Relaxed structures: Cd2AlNbS6

In Cd2AlNbS6, every Cd atom was replaced by Mg, Ca or Mn. Each began in the structure of Cd2AlNbS6, and the atoms and the lattice relaxed within its symmetry.

Mn2AlNbS6 (R3), held on the lattice of Cd2AlNbS6, spin-polarized, relaxed in PBE (VASP):
{"group": "R3", "cell": {"a": 6.395, "c": 18.413}, "sites": [["Al", "3a", 0, 0, 0.8615], ["Mn", "3a", 0, 0, 0.3458], ["Mn", "3a", 0, 0, 0.5319], ["Nb", "3a", 0, 0, 0.1608], ["S", "9b", 0.0129, 0.3362, 0.4435], ["S", "9b", 0.0342, 0.6863, 0.9232]]}
